Relaxed structures: CoAg

Films of CoAg with (11-20) faces were cut to different thicknesses. Each has the bulk's composition, and bare surfaces. The in-plane lattice was held at the bulk's, and all atoms relaxed.

The (11-20) surface of CoAg (P-6m2), 4.0 Å film, spin-polarized, relaxed in PBEsol (VASP):
6
Lattice="4.4704 0 0 0 4.6223 0 0 0 15.6642" pbc="T T F"
Ag 0 2.256 6.393
Co 2.235 0.864 6.792
Co 2.235 3.096 7.832
Ag 0 4.531 7.832
Co 2.235 0.864 8.872
Ag 0 2.256 9.271

The (11-20) surface of CoAg (P-6m2), 5.3 Å film, spin-polarized, relaxed in PBEsol (VASP):
8
Lattice="4.4704 0 0 0 4.6223 0 0 0 16.9964" pbc="T T F"
Ag 0 2.207 6.37
Co 2.235 0.923 7.111
Co 2.235 3.159 7.698
Ag 0 4.496 7.753
Ag 0 2.185 9.243
Co 2.235 0.848 9.299
Co 2.235 3.234 9.885
Ag 0 4.518 10.626

The (11-20) surface of CoAg (P-6m2), 6.7 Å film, spin-polarized, relaxed in PBEsol (VASP):
10
Lattice="4.4704 0 0 0 4.6223 0 0 0 18.3285" pbc="T T F"
Ag 0 2.258 6.323
Co 2.235 0.999 6.995
Ag 0 4.529 7.686
Co 2.235 3.107 7.957
Co 2.235 0.658 9.164
Ag 0 2.206 9.164
Co 2.235 3.107 10.371
Ag 0 4.529 10.643
Co 2.235 0.999 11.334
Ag 0 2.258 12.005

The (11-20) surface of CoAg (P-6m2), 8.0 Å film, spin-polarized, relaxed in PBEsol (VASP):
12
Lattice="4.4704 0 0 0 4.6223 0 0 0 19.6606" pbc="T T F"
Ag 0 2.243 6.293
Co 2.235 1.064 7.163
Ag 0 4.52 7.636
Co 2.235 3.208 7.979
Ag 0 2.174 9.094
Co 2.235 0.657 9.337
Co 2.235 2.969 10.323
Ag 0 4.486 10.567
Co 2.235 0.897 11.681
Ag 0 2.209 12.025
Co 2.235 3.375 12.498
Ag 0 4.554 13.368
